Crystal record: Na2ZnVF7 (Imma)

The starting structure is that of Na2MgScF7 (Imma), with Sc replaced by V, and Mg replaced by Zn.

VASP relaxed the atoms and the lattice in PBE+U, with PBE PAW potentials (F, Na_pv, V_pv, Zn), a 520 eV cutoff, Gaussian smearing of 0.05 eV, U = 3.25 eV on V d and 4×4×4 k-points along the computed cell's own vectors. r2SCAN was run once at that geometry, with no U, from the same starting spins. The spins are collinear and spin–orbit coupling is left out, so no moment has an orbital part. An atom's moment is the part within a sphere round it, so the atoms' moments needn't add up to the cell's. In a test, such moments on V to Ni lay typically 0.2 to 0.4 μB from measured ordered moments. In a test, a search of spin orders like the one below ended with antiparallel spins for three in four known antiferromagnets, and with parallel ones for seven in eight ferromagnets.

Computing times, on virtual CPUs of a shared Intel Xeon server
Method | k-points | Work | Runs | Total CPU time
PBE+U (VASP) | 4×4×4 | 1 cell of 22 atoms, relaxed | 3 | 4.7 h
r2SCAN (VASP) | 4×4×4 | 1 cell of 22 atoms, fixed geometry | 1 | 2.7 h
A total includes any relaxation, mostly from another method's geometry, and further runs for band edges, spin states, other properties or references, whose cells and meshes can differ.

The PBE+U formation energy is against the pure elements, each relaxed by the same method but with no U on V. It includes the fitted corrections of Wang et al. (2021) that the Materials Project uses: −0.462 eV for each F and −1.700 eV for each V. In a test on known compounds, such values lay typically 0.05 eV per atom from measured enthalpies, and over 0.18 in one case of ten. It doesn't show whether the crystal is stable against other compounds.

The crystal is orthorhombic (Imma). Its 22-atom cell in JSON:
{"lattice_angstrom": [[-3.6872, 5.2843, 3.8126], [3.6872, -5.2843, 3.8126], [3.6872, 5.2843, -3.8126]], "species": ["F", "F", "F", "F", "F", "F", "F", "F", "F", "F", "F", "F", "F", "F", "Na", "Na", "Na", "Na", "V", "V", "Zn", "Zn"], "fractional": [[0.3206, 0.7306, 0.5901], [0.6405, 0.7306, 0.9099], [0.0565, 0.6408, 0.8165], [0.3243, 0.2399, 0.6835], [0.3243, 0.6408, 0.0844], [0.0565, 0.2399, 0.4156], [0.9435, 0.7601, 0.5844], [0.6757, 0.3592, 0.9156], [0.6757, 0.7601, 0.3165], [0.9435, 0.3592, 0.1835], [0.0999, 0.8499, 0.25], [0.6794, 0.2694, 0.4099], [0.3595, 0.2694, 0.0901], [0.9001, 0.1501, 0.75], [0.5, 0.0, 0.5], [0.0, 0.0, 0.0], [0.5, 0.5, 0.5], [0.5, 0.0, 0.0], [0.0, 0.5, 0.5], [0.5, 0.5, 0.0], [0.0, 0.0, 0.5], [0.0, 0.5, 0.0]]}

Spin moments in μB, in the same order of atoms:
PBE+U: 0.00 0.00 0.00 0.00 0.00 0.00 0.00 0.00 0.00 0.00 0.00 0.00 0.00 0.00 0.00 0.00 0.00 0.00 1.90 1.90 0.00 0.00
r2SCAN: 0.00 0.00 0.01 0.01 0.01 0.01 0.01 0.01 0.01 0.01 0.00 0.00 0.00 0.00 0.00 0.00 0.00 0.00 1.86 1.86 0.00 0.00

Net spin moment of the 22-atom cell: PBE+U gives 4.00 μB, r2SCAN gives 4.00 μB
Formation energy: PBE+U gives −3.008 eV/atom
Volume: PBE+U gives 13.51 Å³ per atom

In PBE+U the state given has parallel spins, and a gap at the computed k-points. Its spins started with sizes of 3 μB on V. The crystal was first relaxed from a start with parallel spins, and one other pattern of signs was then tried at that geometry. The first state is the one given. The other had antiparallel spins that cancel, and lay within 1 meV per atom of V of it, above or below. So small a difference leaves the true order open. The relaxation kept the symmetry of the atoms and their starting spins. Any distortions of under 0.02 Å were then averaged out.